Relaxed structures: Ba2SrPbPt2O6

Biaxial strain was applied to Ba2SrPbPt2O6 in the (010) plane. Positive strain is tensile. Indices refer to the conventional cell of the ordered crystal (Cm). The atoms and the rest of the lattice relaxed, so that the only stress is the imposed one.

Ba2SrPbPt2O6 (Cm), relaxed in HSE06:
{"group": "Cm", "cell": {"a": 13.658, "b": 4.005, "c": 7.551, "beta": 106.11}, "sites": [["Ba", "2a", 0.1453, 0, 0.0747], ["Ba", "2a", 0.3531, 0.5, 0.9196], ["O", "2a", 0.0005, 0, 0.2856], ["O", "2a", 0.1555, 0.5, 0.3355], ["O", "2a", 0.1582, 0.5, 0.8348], ["O", "2a", 0.3427, 0, 0.1802], ["O", "2a", 0.3465, 0, 0.657], ["O", "2a", 0.4997, 0.5, 0.7156], ["Pb", "2a", 0.1459, 0, 0.567], ["Pt", "2a", 0.0024, 0.5, 0.7476], ["Pt", "2a", 0.4982, 0, 0.2535], ["Sr", "2a", 0.352, 0.5, 0.4289]]}

Ba2SrPbPt2O6 (Cm), -1.6% biaxial strain in the (010) plane, relaxed in HSE06:
{"group": "Cm", "cell": {"a": 13.441, "b": 4.034, "c": 7.432, "beta": 106.13}, "sites": [["Ba", "2a", 0.1452, 0, 0.0744], ["Ba", "2a", 0.3541, 0.5, 0.9221], ["O", "2a", 0.158, 0.5, 0.3365], ["O", "2a", 0.1588, 0.5, 0.8324], ["O", "2a", 0.3422, 0, 0.181], ["O", "2a", 0.3436, 0, 0.6554], ["O", "2a", 0.4979, 0.5, 0.7202], ["O", "2a", 0.4994, 0.5, 0.28], ["Pb", "2a", 0.1486, 0, 0.5696], ["Pt", "2a", 0.0016, 0.5, 0.745], ["Pt", "2a", 0.4993, 0, 0.2556], ["Sr", "2a", 0.3514, 0.5, 0.4278]]}

Ba2SrPbPt2O6 (Cm), -1.6% biaxial strain in the (010) plane, relaxed in PBEsol:
{"group": "Cm", "cell": {"a": 13.349, "b": 4.001, "c": 7.399, "beta": 106.1}, "sites": [["Ba", "2a", 0.1449, 0, 0.0747], ["Ba", "2a", 0.3546, 0.5, 0.923], ["O", "2a", 0.1583, 0.5, 0.3325], ["O", "2a", 0.1601, 0.5, 0.8345], ["O", "2a", 0.3408, 0, 0.1788], ["O", "2a", 0.3433, 0, 0.6571], ["O", "2a", 0.498, 0.5, 0.7121], ["O", "2a", 0.4986, 0.5, 0.2874], ["Pb", "2a", 0.1502, 0, 0.5723], ["Pt", "2a", 0.002, 0.5, 0.7503], ["Pt", "2a", 0.499, 0, 0.2502], ["Sr", "2a", 0.3502, 0.5, 0.4269]]}

Ba2SrPbPt2O6 (Cm), -1.6% biaxial strain in the (010) plane, relaxed in r2SCAN:
{"group": "Cm", "cell": {"a": 13.474, "b": 4.039, "c": 7.449, "beta": 106.12}, "sites": [["Ba", "2a", 0.1446, 0, 0.0745], ["Ba", "2a", 0.3544, 0.5, 0.9223], ["O", "2a", 0.158, 0.5, 0.3353], ["O", "2a", 0.1593, 0.5, 0.8327], ["O", "2a", 0.3413, 0, 0.1806], ["O", "2a", 0.3434, 0, 0.6554], ["O", "2a", 0.499, 0.5, 0.7145], ["O", "2a", 0.4995, 0.5, 0.2858], ["Pb", "2a", 0.1492, 0, 0.5709], ["Pt", "2a", 0.0017, 0.5, 0.7469], ["Pt", "2a", 0.499, 0, 0.2537], ["Sr", "2a", 0.3507, 0.5, 0.4274]]}

Ba2SrPbPt2O6 (Cm), -0.8% biaxial strain in the (010) plane, relaxed in HSE06:
{"group": "Cm", "cell": {"a": 13.55, "b": 4.019, "c": 7.492, "beta": 106.13}, "sites": [["Ba", "2a", 0.1453, 0, 0.0746], ["Ba", "2a", 0.3536, 0.5, 0.9209], ["O", "2a", 0, 0, 0.2831], ["O", "2a", 0.1568, 0.5, 0.3359], ["O", "2a", 0.1584, 0.5, 0.8334], ["O", "2a", 0.3425, 0, 0.1804], ["O", "2a", 0.3449, 0, 0.6562], ["O", "2a", 0.4989, 0.5, 0.7179], ["Pb", "2a", 0.1473, 0, 0.5685], ["Pt", "2a", 0.0019, 0.5, 0.7464], ["Pt", "2a", 0.4988, 0, 0.2543], ["Sr", "2a", 0.3516, 0.5, 0.4283]]}

Ba2SrPbPt2O6 (Cm), -0.8% biaxial strain in the (010) plane, relaxed in PBEsol:
{"group": "Cm", "cell": {"a": 13.458, "b": 3.985, "c": 7.459, "beta": 106.1}, "sites": [["Ba", "2a", 0.145, 0, 0.0749], ["Ba", "2a", 0.3542, 0.5, 0.9223], ["O", "2a", 0.1574, 0.5, 0.3321], ["O", "2a", 0.1595, 0.5, 0.8346], ["O", "2a", 0.3412, 0, 0.1787], ["O", "2a", 0.3442, 0, 0.6578], ["O", "2a", 0.4984, 0.5, 0.7105], ["O", "2a", 0.499, 0.5, 0.2896], ["Pb", "2a", 0.1496, 0, 0.5717], ["Pt", "2a", 0.0022, 0.5, 0.7511], ["Pt", "2a", 0.4988, 0, 0.2495], ["Sr", "2a", 0.3505, 0.5, 0.4273]]}

Ba2SrPbPt2O6 (Cm), -0.8% biaxial strain in the (010) plane, relaxed in r2SCAN:
{"group": "Cm", "cell": {"a": 13.584, "b": 4.024, "c": 7.51, "beta": 106.12}, "sites": [["Ba", "2a", 0.1447, 0, 0.0746], ["Ba", "2a", 0.354, 0.5, 0.9214], ["O", "2a", 0.157, 0.5, 0.3349], ["O", "2a", 0.1588, 0.5, 0.8332], ["O", "2a", 0.3417, 0, 0.1805], ["O", "2a", 0.3445, 0, 0.6562], ["O", "2a", 0.4996, 0.5, 0.7125], ["O", "2a", 0.4999, 0.5, 0.2881], ["Pb", "2a", 0.1483, 0, 0.57], ["Pt", "2a", 0.0019, 0.5, 0.7478], ["Pt", "2a", 0.4986, 0, 0.2529], ["Sr", "2a", 0.351, 0.5, 0.4278]]}

Ba2SrPbPt2O6 (Cm), +0.8% biaxial strain in the (010) plane, relaxed in HSE06:
{"group": "Cm", "cell": {"a": 13.769, "b": 3.992, "c": 7.613, "beta": 106.13}, "sites": [["Ba", "2a", 0.1454, 0, 0.0747], ["Ba", "2a", 0.3526, 0.5, 0.9183], ["O", "2a", 0.0004, 0, 0.7137], ["O", "2a", 0.0005, 0, 0.2877], ["O", "2a", 0.1542, 0.5, 0.3356], ["O", "2a", 0.158, 0.5, 0.8363], ["O", "2a", 0.343, 0, 0.1801], ["O", "2a", 0.3481, 0, 0.6574], ["Pb", "2a", 0.1444, 0, 0.5652], ["Pt", "2a", 0.0031, 0.5, 0.7485], ["Pt", "2a", 0.4978, 0, 0.253], ["Sr", "2a", 0.3525, 0.5, 0.4297]]}

Ba2SrPbPt2O6 (Cm), +0.8% biaxial strain in the (010) plane, relaxed in PBEsol:
{"group": "Cm", "cell": {"a": 13.675, "b": 3.958, "c": 7.579, "beta": 106.1}, "sites": [["Ba", "2a", 0.1451, 0, 0.0752], ["Ba", "2a", 0.3534, 0.5, 0.9206], ["O", "2a", 0.1553, 0.5, 0.3315], ["O", "2a", 0.1585, 0.5, 0.8353], ["O", "2a", 0.3421, 0, 0.1788], ["O", "2a", 0.3464, 0, 0.6589], ["O", "2a", 0.4995, 0.5, 0.2929], ["O", "2a", 0.4996, 0.5, 0.7077], ["Pb", "2a", 0.1479, 0, 0.5697], ["Pt", "2a", 0.0027, 0.5, 0.752], ["Pt", "2a", 0.4981, 0, 0.2489], ["Sr", "2a", 0.3514, 0.5, 0.4284]]}

Ba2SrPbPt2O6 (Cm), +0.8% biaxial strain in the (010) plane, relaxed in r2SCAN:
{"group": "Cm", "cell": {"a": 13.803, "b": 3.995, "c": 7.631, "beta": 106.12}, "sites": [["Ba", "2a", 0.1448, 0, 0.0749], ["Ba", "2a", 0.3532, 0.5, 0.9194], ["O", "2a", 0.0004, 0, 0.2921], ["O", "2a", 0.0006, 0, 0.7092], ["O", "2a", 0.1547, 0.5, 0.3345], ["O", "2a", 0.1582, 0.5, 0.8348], ["O", "2a", 0.3424, 0, 0.1804], ["O", "2a", 0.3472, 0, 0.6572], ["Pb", "2a", 0.1461, 0, 0.5676], ["Pt", "2a", 0.0028, 0.5, 0.7492], ["Pt", "2a", 0.4978, 0, 0.2519], ["Sr", "2a", 0.3518, 0.5, 0.4289]]}

Ba2SrPbPt2O6 (Cm), +1.6% biaxial strain in the (010) plane, relaxed in HSE06:
{"group": "Cm", "cell": {"a": 13.878, "b": 3.979, "c": 7.674, "beta": 106.13}, "sites": [["Ba", "2a", 0.1455, 0, 0.0747], ["Ba", "2a", 0.352, 0.5, 0.9167], ["O", "2a", 0.0006, 0, 0.2897], ["O", "2a", 0.0011, 0, 0.712], ["O", "2a", 0.1527, 0.5, 0.3357], ["O", "2a", 0.158, 0.5, 0.8382], ["O", "2a", 0.3432, 0, 0.1799], ["O", "2a", 0.3499, 0, 0.6578], ["Pb", "2a", 0.1428, 0, 0.563], ["Pt", "2a", 0.0038, 0.5, 0.7492], ["Pt", "2a", 0.4971, 0, 0.2525], ["Sr", "2a", 0.3532, 0.5, 0.4305]]}

Ba2SrPbPt2O6 (Cm), +1.6% biaxial strain in the (010) plane, relaxed in PBEsol:
{"group": "Cm", "cell": {"a": 13.783, "b": 3.945, "c": 7.639, "beta": 106.1}, "sites": [["Ba", "2a", 0.1451, 0, 0.0753], ["Ba", "2a", 0.353, 0.5, 0.9195], ["O", "2a", 0.0003, 0, 0.7063], ["O", "2a", 0.1539, 0.5, 0.3315], ["O", "2a", 0.1581, 0.5, 0.8362], ["O", "2a", 0.3423, 0, 0.1788], ["O", "2a", 0.3478, 0, 0.6593], ["O", "2a", 0.4999, 0.5, 0.2948], ["Pb", "2a", 0.1469, 0, 0.5683], ["Pt", "2a", 0.0031, 0.5, 0.7524], ["Pt", "2a", 0.4975, 0, 0.2486], ["Sr", "2a", 0.3521, 0.5, 0.4291]]}

Ba2SrPbPt2O6 (Cm), +1.6% biaxial strain in the (010) plane, relaxed in r2SCAN:
{"group": "Cm", "cell": {"a": 13.913, "b": 3.982, "c": 7.691, "beta": 106.12}, "sites": [["Ba", "2a", 0.1449, 0, 0.0749], ["Ba", "2a", 0.3527, 0.5, 0.9182], ["O", "2a", 0.0004, 0, 0.2938], ["O", "2a", 0.0014, 0, 0.7077], ["O", "2a", 0.1534, 0.5, 0.3344], ["O", "2a", 0.158, 0.5, 0.8361], ["O", "2a", 0.3426, 0, 0.1804], ["O", "2a", 0.3488, 0, 0.6577], ["Pb", "2a", 0.1447, 0, 0.5658], ["Pt", "2a", 0.0034, 0.5, 0.7498], ["Pt", "2a", 0.4973, 0, 0.2516], ["Sr", "2a", 0.3524, 0.5, 0.4297]]}

Ba2SrPbPt2O6 (Cm), +1.6% biaxial strain in the (010) plane, other dimensions held, relaxed in HSE06:
{"group": "Cm", "cell": {"a": 13.878, "b": 4.004, "c": 7.674, "beta": 106.13}, "sites": [["Ba", "2a", 0.1457, 0, 0.0743], ["Ba", "2a", 0.3519, 0.5, 0.9164], ["O", "2a", 0.0007, 0, 0.2887], ["O", "2a", 0.0009, 0, 0.713], ["O", "2a", 0.1527, 0.5, 0.3366], ["O", "2a", 0.158, 0.5, 0.8393], ["O", "2a", 0.3433, 0, 0.1797], ["O", "2a", 0.35, 0, 0.6573], ["Pb", "2a", 0.1425, 0, 0.562], ["Pt", "2a", 0.0039, 0.5, 0.749], ["Pt", "2a", 0.4971, 0, 0.253], ["Sr", "2a", 0.3533, 0.5, 0.4307]]}

Ba2SrPbPt2O6 (Cm), +1.6% biaxial strain in the (010) plane, other dimensions held, relaxed in PBEsol:
{"group": "Cm", "cell": {"a": 13.783, "b": 3.971, "c": 7.639, "beta": 106.1}, "sites": [["Ba", "2a", 0.1453, 0, 0.0753], ["Ba", "2a", 0.3528, 0.5, 0.9193], ["O", "2a", 0.0002, 0, 0.7073], ["O", "2a", 0.154, 0.5, 0.3317], ["O", "2a", 0.1581, 0.5, 0.8366], ["O", "2a", 0.3424, 0, 0.1786], ["O", "2a", 0.3478, 0, 0.6592], ["O", "2a", 0.4999, 0.5, 0.2938], ["Pb", "2a", 0.1465, 0, 0.5678], ["Pt", "2a", 0.0031, 0.5, 0.7522], ["Pt", "2a", 0.4976, 0, 0.2489], ["Sr", "2a", 0.3523, 0.5, 0.4293]]}

Ba2SrPbPt2O6 (Cm), +1.6% biaxial strain in the (010) plane, other dimensions held, relaxed in r2SCAN:
{"group": "Cm", "cell": {"a": 13.913, "b": 4.009, "c": 7.691, "beta": 106.12}, "sites": [["Ba", "2a", 0.145, 0, 0.0749], ["Ba", "2a", 0.3526, 0.5, 0.9178], ["O", "2a", 0.0007, 0, 0.293], ["O", "2a", 0.0012, 0, 0.7087], ["O", "2a", 0.1534, 0.5, 0.3349], ["O", "2a", 0.158, 0.5, 0.8367], ["O", "2a", 0.3426, 0, 0.1801], ["O", "2a", 0.3488, 0, 0.6574], ["Pb", "2a", 0.1444, 0, 0.5653], ["Pt", "2a", 0.0034, 0.5, 0.7495], ["Pt", "2a", 0.4972, 0, 0.2519], ["Sr", "2a", 0.3526, 0.5, 0.4298]]}
